Relaxed structures: Nb5Pb

Biaxial strain was applied to Nb5Pb in the (010) plane. Positive strain is tensile. Indices refer to the conventional cell of the ordered crystal (Cmmm). On the cubic axes of the simpler crystal in which Nb and Pb aren't told apart, (010) is of the type {110}. The atoms and the rest of the lattice relaxed, so that the only stress is the imposed one.

Nb5Pb (Cmmm), -1% biaxial strain in the (010) plane, relaxed in r2SCAN:
{"group": "Cmmm", "cell": {"a": 4.631, "b": 13.974, "c": 3.463}, "sites": [["Nb", "2a", 0, 0, 0], ["Nb", "4i", 0, 0.323, 0], ["Nb", "4j", 0, 0.1622, 0.5], ["Pb", "2c", 0, 0.5, 0.5]]}

Nb5Pb (Cmmm), -1% biaxial strain in the (010) plane, relaxed in PBEsol:
{"group": "Cmmm", "cell": {"a": 4.594, "b": 13.89, "c": 3.42}, "sites": [["Nb", "2a", 0, 0, 0], ["Nb", "4i", 0, 0.3225, 0], ["Nb", "4j", 0, 0.1626, 0.5], ["Pb", "2c", 0, 0.5, 0.5]]}

Nb5Pb (Cmmm), -1% biaxial strain in the (010) plane, relaxed in HSE06:
{"group": "Cmmm", "cell": {"a": 4.628, "b": 13.861, "c": 3.452}, "sites": [["Nb", "2a", 0, 0, 0], ["Nb", "4i", 0, 0.3219, 0], ["Nb", "4j", 0, 0.162, 0.5], ["Pb", "2c", 0, 0.5, 0.5]]}

Nb5Pb (Cmmm), -0.5% biaxial strain in the (010) plane, relaxed in r2SCAN:
{"group": "Cmmm", "cell": {"a": 4.654, "b": 13.908, "c": 3.48}, "sites": [["Nb", "2a", 0, 0, 0], ["Nb", "4i", 0, 0.3228, 0], ["Nb", "4j", 0, 0.1622, 0.5], ["Pb", "2c", 0, 0.5, 0.5]]}

Nb5Pb (Cmmm), -0.5% biaxial strain in the (010) plane, relaxed in PBEsol:
{"group": "Cmmm", "cell": {"a": 4.617, "b": 13.823, "c": 3.437}, "sites": [["Nb", "2a", 0, 0, 0], ["Nb", "4i", 0, 0.3223, 0], ["Nb", "4j", 0, 0.1626, 0.5], ["Pb", "2c", 0, 0.5, 0.5]]}

Nb5Pb (Cmmm), -0.5% biaxial strain in the (010) plane, relaxed in HSE06:
{"group": "Cmmm", "cell": {"a": 4.651, "b": 13.795, "c": 3.469}, "sites": [["Nb", "2a", 0, 0, 0], ["Nb", "4i", 0, 0.3217, 0], ["Nb", "4j", 0, 0.1621, 0.5], ["Pb", "2c", 0, 0.5, 0.5]]}

Nb5Pb (Cmmm), +0.5% biaxial strain in the (010) plane, relaxed in r2SCAN:
{"group": "Cmmm", "cell": {"a": 4.701, "b": 13.773, "c": 3.515}, "sites": [["Nb", "2a", 0, 0, 0], ["Nb", "4i", 0, 0.3225, 0], ["Nb", "4j", 0, 0.1622, 0.5], ["Pb", "2c", 0, 0.5, 0.5]]}

Nb5Pb (Cmmm), +0.5% biaxial strain in the (010) plane, relaxed in PBEsol:
{"group": "Cmmm", "cell": {"a": 4.664, "b": 13.686, "c": 3.472}, "sites": [["Nb", "2a", 0, 0, 0], ["Nb", "4i", 0, 0.322, 0], ["Nb", "4j", 0, 0.1626, 0.5], ["Pb", "2c", 0, 0.5, 0.5]]}

Nb5Pb (Cmmm), +0.5% biaxial strain in the (010) plane, relaxed in HSE06:
{"group": "Cmmm", "cell": {"a": 4.698, "b": 13.665, "c": 3.504}, "sites": [["Nb", "2a", 0, 0, 0], ["Nb", "4i", 0, 0.3215, 0], ["Nb", "4j", 0, 0.1621, 0.5], ["Pb", "2c", 0, 0.5, 0.5]]}

Nb5Pb (Cmmm), +1% biaxial strain in the (010) plane, relaxed in r2SCAN:
{"group": "Cmmm", "cell": {"a": 4.724, "b": 13.702, "c": 3.533}, "sites": [["Nb", "2a", 0, 0, 0], ["Nb", "4i", 0, 0.3223, 0], ["Nb", "4j", 0, 0.1622, 0.5], ["Pb", "2c", 0, 0.5, 0.5]]}

Nb5Pb (Cmmm), +1% biaxial strain in the (010) plane, relaxed in PBEsol:
{"group": "Cmmm", "cell": {"a": 4.687, "b": 13.614, "c": 3.489}, "sites": [["Nb", "2a", 0, 0, 0], ["Nb", "4i", 0, 0.3218, 0], ["Nb", "4j", 0, 0.1626, 0.5], ["Pb", "2c", 0, 0.5, 0.5]]}

Nb5Pb (Cmmm), +1% biaxial strain in the (010) plane, relaxed in HSE06:
{"group": "Cmmm", "cell": {"a": 4.721, "b": 13.596, "c": 3.521}, "sites": [["Nb", "2a", 0, 0, 0], ["Nb", "4i", 0, 0.3213, 0], ["Nb", "4j", 0, 0.1621, 0.5], ["Pb", "2c", 0, 0.5, 0.5]]}

Nb5Pb (Cmmm), +1% biaxial strain in the (010) plane, other dimensions held, relaxed in r2SCAN:
{"group": "Cmmm", "cell": {"a": 4.724, "b": 13.841, "c": 3.533}, "sites": [["Nb", "2a", 0, 0, 0], ["Nb", "4i", 0, 0.3223, 0], ["Nb", "4j", 0, 0.1623, 0.5], ["Pb", "2c", 0, 0.5, 0.5]]}

Nb5Pb (Cmmm), +1% biaxial strain in the (010) plane, other dimensions held, relaxed in PBEsol:
{"group": "Cmmm", "cell": {"a": 4.687, "b": 13.755, "c": 3.489}, "sites": [["Nb", "2a", 0, 0, 0], ["Nb", "4i", 0, 0.3217, 0], ["Nb", "4j", 0, 0.1627, 0.5], ["Pb", "2c", 0, 0.5, 0.5]]}

Nb5Pb (Cmmm), +1% biaxial strain in the (010) plane, other dimensions held, relaxed in HSE06:
{"group": "Cmmm", "cell": {"a": 4.721, "b": 13.731, "c": 3.521}, "sites": [["Nb", "2a", 0, 0, 0], ["Nb", "4i", 0, 0.3213, 0], ["Nb", "4j", 0, 0.1622, 0.5], ["Pb", "2c", 0, 0.5, 0.5]]}
